Crystal record: Au2HgSiSeTe3 (P1)

Au2HgSiSeTe3 was derived from Ag2HgSiSeTe3 (Cm) by rearranging the Si and Ag atoms into a pattern of space group P1, then replacing Ag by Au.

How was it computed?
PBEsol: plane-wave DFT (VASP), gave the structure
HSE06: hybrid DFT (VASP), at the PBEsol geometry
PET-OMAD-S: machine-learned potential, relaxed for itself

Computing times, on virtual CPUs of a shared AMD EPYC server
Method | k-points | One run
PBEsol (VASP) | 4×4×3 | 3.7 min on 6 CPUs
r2SCAN (VASP) | 4×4×3 | 6.8 min on 4 CPUs
HSE06 (VASP) | 2×2×2 | 6.7 min on 16 CPUs
PET-OMAD-S | n/a | under 1 s on 1 CPU
One run is the wall time to compute the 16-atom cell from scratch, at fixed geometry with those k-points, plus any analysis of its bands, orbitals and charges, which differs between methods. Semilocal runs correct the energies, forces and stresses of HSE06 (VASP) for a coarse k-mesh, and a single run's time leaves them out.

Spin-orbit coupling is left out of the properties listed below, though the crystal holds Hg and Te. The HSE06 k-mesh is coarse, which can put its gap about 0.1 eV off.

Where are the atoms?
The crystal is triclinic (P1). Its primitive cell in POSCAR format:
Au2HgSiSeTe3
1.0
0.0802 -4.5567 5.5267
0.0658 4.4282 5.4453
-9.2944 0.0285 -0.0219
Si Au Se Te Hg
2 4 2 6 2
Direct
0.2347 0.2938 0.2717
0.2606 0.7536 0.4803
0.7686 0.8212 0.7109
0.7176 0.3126 0.0298
0.8613 0.1597 0.5895
0.1834 0.8233 0.0713
0.3902 0.4221 0.4604
0.8569 0.9456 0.9605
0.3368 0.4145 0.0348
0.904 0.8333 0.4434
0.8613 0.4262 0.7825
0.4092 0.9275 0.2734
0.3954 0.8007 0.7306
0.8765 0.3347 0.3051
0.1918 0.1519 0.8273
0.83 0.6574 0.1217

What does the calculation predict?
Property | Method and value
Band gap (eV) | PBEsol gives 0.21, HSE06 gives 0.68
Formation energy (eV/atom) | PBEsol gives −0.013, PET-OMAD-S gives 0.006
Volume per atom (Å³) | PBEsol gives 28.63, PET-OMAD-S gives 28.98
Bulk modulus (GPa) | PET-OMAD-S gives 22

What is known of its stability?
At 0 K, PET-OMAD-S finds no imaginary vibration in a supercell of 64 atoms.